Relaxed structures: CuBiH4

Hydrostatic pressure was applied to CuBiH4. The atoms and the lattice relaxed at each pressure.

CuBiH4 (Cmmm), unstable to distortion according to a learned potential, relaxed in rev-vdW-DF2 (Quantum ESPRESSO):
{"group": "Cmmm", "cell": {"a": 6.31, "b": 7.033, "c": 3.045}, "sites": [["Bi", "2a", 0, 0, 0], ["Cu", "2c", 0, 0.5, 0.5], ["H", "4g", 0.1564, 0.5, 0], ["H", "4j", 0, 0.2715, 0.5]]}

CuBiH4 (Cmmm), at 2 GPa, relaxed in rev-vdW-DF2 (Quantum ESPRESSO):
{"group": "Cmmm", "cell": {"a": 6.219, "b": 6.917, "c": 3.038}, "sites": [["Bi", "2a", 0, 0, 0], ["Cu", "2c", 0, 0.5, 0.5], ["H", "4g", 0.155, 0.5, 0], ["H", "4j", 0, 0.2686, 0.5]]}

CuBiH4 (Cmmm), at 4 GPa, relaxed in rev-vdW-DF2 (Quantum ESPRESSO):
{"group": "Cmmm", "cell": {"a": 6.137, "b": 6.794, "c": 3.038}, "sites": [["Bi", "2a", 0, 0, 0], ["Cu", "2c", 0, 0.5, 0.5], ["H", "4g", 0.1536, 0.5, 0], ["H", "4j", 0, 0.2652, 0.5]]}

CuBiH4 (Cmmm), at 8 GPa, relaxed in rev-vdW-DF2 (Quantum ESPRESSO):
{"group": "Cmmm", "cell": {"a": 5.99, "b": 6.594, "c": 3.044}, "sites": [["Bi", "2a", 0, 0, 0], ["Cu", "2c", 0, 0.5, 0.5], ["H", "4g", 0.1503, 0.5, 0], ["H", "4j", 0, 0.2599, 0.5]]}
